Relaxed structures: Sn2Si3

In Sn2Si3, a fraction x of the Si atoms was replaced by Ge. Every composition used one cell of 10 atoms with 6 of these sites, and the atoms and the lattice relaxed.

Sn2Si3 (C2/m), relaxed in r2SCANh:
{"group": "C2/m", "cell": {"a": 21.358, "b": 4.153, "c": 5.899, "beta": 105.73}, "sites": [["Si", "4i", 0.0498, 0.5, 0.9477], ["Si", "4i", 0.1499, 0.5, 0.2453], ["Si", "4i", 0.2431, 0.5, 0.1009], ["Sn", "4i", 0.0536, 0, 0.6951], ["Sn", "4i", 0.1616, 0, 0.5153]]}

Sn2Si3 (C2/m), relaxed in HSE06:
{"group": "C2/m", "cell": {"a": 21.368, "b": 4.158, "c": 5.904, "beta": 105.72}, "sites": [["Si", "4i", 0.0498, 0.5, 0.9476], ["Si", "4i", 0.1499, 0.5, 0.2452], ["Si", "4i", 0.243, 0.5, 0.1006], ["Sn", "4i", 0.0537, 0, 0.6952], ["Sn", "4i", 0.1618, 0, 0.5151]]}

Sn2Si2Ge (Cm), relaxed in PBEsol:
{"group": "Cm", "cell": {"a": 21.528, "b": 4.19, "c": 5.935, "beta": 105.75}, "sites": [["Ge", "2a", 0.0497, 0.5, 0.9456], ["Ge", "2a", 0.2576, 0, 0.9041], ["Si", "2a", 0.1508, 0.5, 0.2483], ["Si", "2a", 0.2433, 0.5, 0.1083], ["Si", "2a", 0.3512, 0, 0.7531], ["Si", "2a", 0.4491, 0, 0.0526], ["Sn", "2a", 0.0531, 0, 0.6856], ["Sn", "2a", 0.1618, 0, 0.5134], ["Sn", "2a", 0.3384, 0.5, 0.4876], ["Sn", "2a", 0.4449, 0.5, 0.3014]]}

Sn2Si2Ge (Cm), relaxed in HSE06:
{"group": "Cm", "cell": {"a": 21.58, "b": 4.196, "c": 5.951, "beta": 105.78}, "sites": [["Ge", "2a", 0.2429, 0.5, 0.0977], ["Ge", "2a", 0.4502, 0, 0.0547], ["Si", "2a", 0.051, 0.5, 0.9471], ["Si", "2a", 0.1489, 0.5, 0.2472], ["Si", "2a", 0.2564, 0, 0.8901], ["Si", "2a", 0.349, 0, 0.7511], ["Sn", "2a", 0.0547, 0, 0.6987], ["Sn", "2a", 0.1608, 0, 0.5124], ["Sn", "2a", 0.339, 0.5, 0.4869], ["Sn", "2a", 0.4472, 0.5, 0.314]]}

Sn4Si3Ge3 (Cm), relaxed in PBEsol:
{"group": "Cm", "cell": {"a": 21.646, "b": 4.204, "c": 5.96, "beta": 105.68}, "sites": [["Ge", "2a", 0.1495, 0.5, 0.2454], ["Ge", "2a", 0.2578, 0, 0.9026], ["Ge", "2a", 0.4503, 0, 0.0509], ["Si", "2a", 0.0497, 0.5, 0.9406], ["Si", "2a", 0.2443, 0.5, 0.1066], ["Si", "2a", 0.3502, 0, 0.7484], ["Sn", "2a", 0.0531, 0, 0.6931], ["Sn", "2a", 0.1609, 0, 0.519], ["Sn", "2a", 0.3384, 0.5, 0.4852], ["Sn", "2a", 0.4459, 0.5, 0.3082]]}

Sn4Si3Ge3 (Cm), relaxed in r2SCAN+rVV10:
{"group": "Cm", "cell": {"a": 21.634, "b": 4.198, "c": 5.958, "beta": 105.7}, "sites": [["Ge", "2a", 0.1495, 0.5, 0.2456], ["Ge", "2a", 0.2575, 0, 0.9012], ["Ge", "2a", 0.4503, 0, 0.0511], ["Si", "2a", 0.0497, 0.5, 0.9411], ["Si", "2a", 0.2444, 0.5, 0.1072], ["Si", "2a", 0.3501, 0, 0.7486], ["Sn", "2a", 0.0529, 0, 0.6936], ["Sn", "2a", 0.1603, 0, 0.5186], ["Sn", "2a", 0.3389, 0.5, 0.4851], ["Sn", "2a", 0.4462, 0.5, 0.308]]}

Sn4Si3Ge3 (Cm), relaxed in r2SCANh:
{"group": "Cm", "cell": {"a": 21.654, "b": 4.199, "c": 5.965, "beta": 105.73}, "sites": [["Ge", "2a", 0.1497, 0.5, 0.246], ["Ge", "2a", 0.2573, 0, 0.9003], ["Ge", "2a", 0.4502, 0, 0.0513], ["Si", "2a", 0.0498, 0.5, 0.9411], ["Si", "2a", 0.2446, 0.5, 0.1078], ["Si", "2a", 0.35, 0, 0.7483], ["Sn", "2a", 0.0528, 0, 0.6937], ["Sn", "2a", 0.1599, 0, 0.5185], ["Sn", "2a", 0.3393, 0.5, 0.485], ["Sn", "2a", 0.4464, 0.5, 0.308]]}

Sn4Si3Ge3 (Cm), relaxed in HSE06:
{"group": "Cm", "cell": {"a": 21.698, "b": 4.21, "c": 5.976, "beta": 105.72}, "sites": [["Ge", "2a", 0.0498, 0.5, 0.9486], ["Ge", "2a", 0.2427, 0.5, 0.0994], ["Ge", "2a", 0.3503, 0, 0.7539], ["Si", "2a", 0.15, 0.5, 0.2521], ["Si", "2a", 0.2553, 0, 0.8919], ["Si", "2a", 0.4502, 0, 0.0595], ["Sn", "2a", 0.0537, 0, 0.6919], ["Sn", "2a", 0.1608, 0, 0.5148], ["Sn", "2a", 0.34, 0.5, 0.4814], ["Sn", "2a", 0.4472, 0.5, 0.3064]]}

Sn4SiGe5 (Cm), relaxed in PBEsol:
{"group": "Cm", "cell": {"a": 21.9, "b": 4.237, "c": 6.016, "beta": 105.61}, "sites": [["Ge", "2a", 0.0497, 0.5, 0.9439], ["Ge", "2a", 0.1506, 0.5, 0.2528], ["Ge", "2a", 0.2444, 0.5, 0.0971], ["Ge", "2a", 0.3484, 0, 0.7487], ["Ge", "2a", 0.4493, 0, 0.0579], ["Si", "2a", 0.2558, 0, 0.8935], ["Sn", "2a", 0.0541, 0, 0.6908], ["Sn", "2a", 0.1616, 0, 0.5217], ["Sn", "2a", 0.3392, 0.5, 0.4804], ["Sn", "2a", 0.447, 0.5, 0.3131]]}

Sn4SiGe5 (Cm), relaxed in r2SCAN+rVV10:
{"group": "Cm", "cell": {"a": 21.871, "b": 4.229, "c": 6.005, "beta": 105.64}, "sites": [["Ge", "2a", 0.0497, 0.5, 0.9437], ["Ge", "2a", 0.1505, 0.5, 0.2528], ["Ge", "2a", 0.2445, 0.5, 0.0984], ["Ge", "2a", 0.3485, 0, 0.7488], ["Ge", "2a", 0.4494, 0, 0.0578], ["Si", "2a", 0.2557, 0, 0.8929], ["Sn", "2a", 0.0538, 0, 0.6913], ["Sn", "2a", 0.1611, 0, 0.5213], ["Sn", "2a", 0.3397, 0.5, 0.4808], ["Sn", "2a", 0.4471, 0.5, 0.3121]]}

Sn4SiGe5 (Cm), relaxed in HSE06:
{"group": "Cm", "cell": {"a": 21.957, "b": 4.246, "c": 6.027, "beta": 105.67}, "sites": [["Ge", "2a", 0.0506, 0.5, 0.9416], ["Ge", "2a", 0.1517, 0.5, 0.252], ["Ge", "2a", 0.2552, 0, 0.901], ["Ge", "2a", 0.3493, 0, 0.7465], ["Ge", "2a", 0.4502, 0, 0.0567], ["Si", "2a", 0.2446, 0.5, 0.1081], ["Sn", "2a", 0.0527, 0, 0.6876], ["Sn", "2a", 0.1599, 0, 0.5192], ["Sn", "2a", 0.3392, 0.5, 0.4785], ["Sn", "2a", 0.4463, 0.5, 0.3087]]}

Sn2Ge3 (C2/m), relaxed in r2SCAN:
{"group": "C2/m", "cell": {"a": 22.061, "b": 4.272, "c": 6.057, "beta": 105.72}, "sites": [["Ge", "4i", 0.0498, 0.5, 0.9418], ["Ge", "4i", 0.1497, 0.5, 0.2529], ["Ge", "4i", 0.2444, 0.5, 0.1067], ["Sn", "4i", 0.0529, 0, 0.6906], ["Sn", "4i", 0.1591, 0, 0.5182]]}

Sn2Ge3 (C2/m), relaxed in PBEsol:
{"group": "C2/m", "cell": {"a": 22.008, "b": 4.265, "c": 6.044, "beta": 105.7}, "sites": [["Ge", "4i", 0.0497, 0.5, 0.9416], ["Ge", "4i", 0.1496, 0.5, 0.2529], ["Ge", "4i", 0.2441, 0.5, 0.1054], ["Sn", "4i", 0.0531, 0, 0.6898], ["Sn", "4i", 0.1597, 0, 0.5186]]}

Sn2Ge3 (C2/m), relaxed in r2SCAN+rVV10:
{"group": "C2/m", "cell": {"a": 21.965, "b": 4.253, "c": 6.031, "beta": 105.72}, "sites": [["Ge", "4i", 0.0497, 0.5, 0.9418], ["Ge", "4i", 0.1496, 0.5, 0.2527], ["Ge", "4i", 0.2442, 0.5, 0.1061], ["Sn", "4i", 0.053, 0, 0.6903], ["Sn", "4i", 0.1594, 0, 0.5183]]}

Sn2Ge3 (C2/m), relaxed in HSE06:
{"group": "C2/m", "cell": {"a": 22.065, "b": 4.272, "c": 6.057, "beta": 105.74}, "sites": [["Ge", "4i", 0.0498, 0.5, 0.9413], ["Ge", "4i", 0.1498, 0.5, 0.2535], ["Ge", "4i", 0.2445, 0.5, 0.1071], ["Sn", "4i", 0.0528, 0, 0.6902], ["Sn", "4i", 0.1589, 0, 0.5183]]}
